Relaxed structures: Bi4O4TeS

In Bi4O4TeS, every Bi atom was replaced by Sb or La. Each began in the structure of Bi4O4TeS, and the atoms and the lattice relaxed within its symmetry.

Bi4O4TeS (Cmmm), relaxed in r2SCAN+rVV10 (our DFT code):
{"group": "Cmmm", "cell": {"a": 5.523, "b": 12.358, "c": 5.525}, "sites": [["Bi", "4i", 0, 0.3509, 0], ["Bi", "4j", 0, 0.1489, 0.5], ["O", "8m", 0.25, 0.25, 0.2491], ["S", "2a", 0, 0, 0], ["Te", "2c", 0, 0.5, 0.5]]}

Sb4O4TeS (Cmmm), unstable to distortion according to a learned potential, relaxed in PBEsol (our DFT code):
{"group": "Cmmm", "cell": {"a": 5.369, "b": 11.855, "c": 5.365}, "sites": [["O", "8m", 0.25, 0.25, 0.2484], ["S", "2a", 0, 0, 0], ["Sb", "4i", 0, 0.3522, 0], ["Sb", "4j", 0, 0.1469, 0.5], ["Te", "2c", 0, 0.5, 0.5]]}

Sb4O4TeS (Cmmm), unstable to distortion according to a learned potential, relaxed in LDA (VASP):
{"group": "Cmmm", "cell": {"a": 5.331, "b": 11.754, "c": 5.327}, "sites": [["O", "8m", 0.25, 0.25, 0.2484], ["S", "2a", 0, 0, 0], ["Sb", "4i", 0, 0.3523, 0], ["Sb", "4j", 0, 0.1469, 0.5], ["Te", "2c", 0, 0.5, 0.5]]}

Sb4O4TeS (Cmmm), unstable to distortion according to a learned potential, relaxed in r2SCAN+rVV10 (our DFT code):
{"group": "Cmmm", "cell": {"a": 5.37, "b": 11.958, "c": 5.368}, "sites": [["O", "8m", 0.25, 0.25, 0.2483], ["S", "2a", 0, 0, 0], ["Sb", "4i", 0, 0.3508, 0], ["Sb", "4j", 0, 0.1482, 0.5], ["Te", "2c", 0, 0.5, 0.5]]}

Sb4O4TeS (Cmmm), unstable to distortion according to a learned potential, relaxed in HSE06 (our DFT code):
{"group": "Cmmm", "cell": {"a": 5.362, "b": 11.964, "c": 5.363}, "sites": [["O", "8m", 0.25, 0.25, 0.2484], ["S", "2a", 0, 0, 0], ["Sb", "4i", 0, 0.3504, 0], ["Sb", "4j", 0, 0.1488, 0.5], ["Te", "2c", 0, 0.5, 0.5]]}

La4O4TeS (Cmmm), relaxed in LDA (VASP):
{"group": "Cmmm", "cell": {"a": 5.626, "b": 12.599, "c": 5.626}, "sites": [["La", "4i", 0, 0.347, 0], ["La", "4j", 0, 0.1529, 0.5], ["O", "8m", 0.25, 0.25, 0.2499], ["S", "2a", 0, 0, 0], ["Te", "2c", 0, 0.5, 0.5]]}

La4O4TeS (Cmmm), relaxed in r2SCAN+rVV10 (our DFT code):
{"group": "Cmmm", "cell": {"a": 5.715, "b": 12.816, "c": 5.715}, "sites": [["La", "4i", 0, 0.3459, 0], ["La", "4j", 0, 0.154, 0.5], ["O", "8m", 0.25, 0.25, 0.2498], ["S", "2a", 0, 0, 0], ["Te", "2c", 0, 0.5, 0.5]]}

La4O4TeS (Cmmm), relaxed in HSE06 (our DFT code):
{"group": "Cmmm", "cell": {"a": 5.72, "b": 12.907, "c": 5.72}, "sites": [["La", "4i", 0, 0.3446, 0], ["La", "4j", 0, 0.1554, 0.5], ["O", "8m", 0.25, 0.25, 0.2498], ["S", "2a", 0, 0, 0], ["Te", "2c", 0, 0.5, 0.5]]}
